Relaxed structures: K4PtPd

In K4PtPd, every K atom was replaced by Na, Rb or Cs. Each began in the structure of K4PtPd, and the atoms and the lattice relaxed within its symmetry.

Rb4PtPd (R-3m), held on the lattice of K4PtPd, relaxed in PBEsol:
{"group": "R-3m", "cell": {"a": 5.35, "c": 26.214}, "sites": [["Pd", "3b", 0, 0, 0.5], ["Pt", "3a", 0, 0, 0], ["Rb", "6c", 0, 0, 0.1236], ["Rb", "6c", 0, 0, 0.3735]]}
